Crystal record: Ta2WMoSe8 (P3m1)

The starting structure is that of MoSe2 (P6_3/mmc), with 1/2 of the Mo replaced by Ta and 1/4 of the Mo replaced by W in one ordered arrangement.

Method
The geometry is from PBE+D3(BJ) (GPAW, 500 eV cutoff) under symmetry constraints.

Computing times, on virtual CPUs of a shared server
Method | k-points | One run
PBE+D3(BJ) (GPAW) | 11×11×1 | 2 min on 4 CPUs
LAK (VASP) | 11×11×1 | not given
One run is the wall time to compute the 12-atom cell from scratch, at fixed geometry with those k-points, plus any analysis of its bands, orbitals and charges, which differs between methods.

The density of states is a broadened average over interpolated bands, and can be 20% or more from the value at the Fermi level itself. The k-mesh alone can make changes of about 3% in the density of states, so its trend here is hardly resolved.

Structure
The crystal is trigonal, P3m1 (No. 156), with a = 3.351 Å, c = 25.353 Å. Its sites are Se 1a (0, 0, 0.4431), 1b (1/3, 2/3, 0.1912), 1a (0, 0, 0.3083), 1b (1/3, 2/3, 0.0565), 1a (0, 0, 0.9394), 1b (1/3, 2/3, 0.6913), 1a (0, 0, 0.8095), 1b (1/3, 2/3, 0.5606); Mo 1b (1/3, 2/3, 0.8744); Ta 1b (1/3, 2/3, 0.3757), 1a (0, 0, 0.1239); W 1a (0, 0, 0.6260).

Properties
Property | PBE+D3(BJ)
Formation energy (eV/atom) | −0.704
Volume per atom (Å³) | 20.54
Density of states within 0.4 eV of E_F (states/eV per atom) | 0.35

It has no band gap in PBE+D3(BJ), and the states at the Fermi level are mainly Ta d and Se p.